Relaxed structures: Ta2VSi6

In Ta2VSi6, every V atom was replaced by Ti, Hf or W. Each began in the structure of Ta2VSi6, and the atoms and the lattice relaxed within its symmetry.

Ta2HfSi6 (C222), held on the lattice of Ta2VSi6, relaxed in PBEsol (VASP):
{"group": "C222", "cell": {"a": 4.671, "b": 8.184, "c": 6.482}, "sites": [["Hf", "2c", 0, 0.5, 0.5], ["Si", "4h", 0, 0.1578, 0.5], ["Si", "8l", 0.2412, 0.0812, 0.164], ["Ta", "4k", 0.25, 0.25, 0.8333]]}
